Relaxed structures: TiVO4

A uniaxial stress strained TiVO4 along [010]. Positive strain is tensile. Indices refer to the conventional cell of the ordered crystal (Pc). On the tetragonal axes of the simpler crystal in which Ti and V aren't told apart, [010] is of the type <100>. The atoms and the rest of the lattice relaxed, so that the only stress is the imposed one.

TiVO4 (Pc), -0.75% uniaxial strain along [010], spin-polarized, relaxed in PBEsol (Quantum ESPRESSO):
{"group": "Pc", "cell": {"a": 5.433, "b": 4.527, "c": 5.416, "beta": 115.33}, "sites": [["O", "2a", 0.0996, 0.4462, 0.4017], ["O", "2a", 0.4133, 0.0512, 0.1043], ["O", "2a", 0.6155, 0.4585, 0.9158], ["O", "2a", 0.9036, 0.0444, 0.5971], ["Ti", "2a", 0.232, 0.2457, 0.7409], ["V", "2a", 0.7361, 0.2569, 0.2402]]}

TiVO4 (Pc), -1.5% uniaxial strain along [010], spin-polarized, relaxed in PBEsol (Quantum ESPRESSO):
{"group": "Pc", "cell": {"a": 5.452, "b": 4.492, "c": 5.435, "beta": 115.52}, "sites": [["O", "2a", 0.0981, 0.4491, 0.4032], ["O", "2a", 0.4146, 0.0481, 0.1029], ["O", "2a", 0.6142, 0.4611, 0.9171], ["O", "2a", 0.905, 0.0414, 0.5956], ["Ti", "2a", 0.232, 0.2454, 0.741], ["V", "2a", 0.736, 0.2568, 0.2403]]}

TiVO4 (Pc), -2.25% uniaxial strain along [010], spin-polarized, relaxed in PBEsol (Quantum ESPRESSO):
{"group": "Pc", "cell": {"a": 5.471, "b": 4.458, "c": 5.454, "beta": 115.72}, "sites": [["O", "2a", 0.0967, 0.4521, 0.4046], ["O", "2a", 0.416, 0.045, 0.1014], ["O", "2a", 0.6129, 0.4637, 0.9182], ["O", "2a", 0.9063, 0.0383, 0.5942], ["Ti", "2a", 0.2321, 0.2452, 0.7411], ["V", "2a", 0.7361, 0.2568, 0.2405]]}

TiVO4 (Pc), -2.25% uniaxial strain along [010], other dimensions held, spin-polarized, relaxed in PBEsol (Quantum ESPRESSO) (doubtful: the cell's symmetry or starting geometry may have kept it from a lower structure):
{"group": "Pc", "cell": {"a": 5.413, "b": 4.458, "c": 5.396, "beta": 115.16}, "sites": [["O", "2a", 0.0899, 0.451, 0.3989], ["O", "2a", 0.4098, 0.0492, 0.101], ["O", "2a", 0.6014, 0.4581, 0.9104], ["O", "2a", 0.8982, 0.0419, 0.5894], ["Ti", "2a", 0.2504, 0.25, 0.7501], ["V", "2a", 0.7503, 0.2499, 0.2501]]}
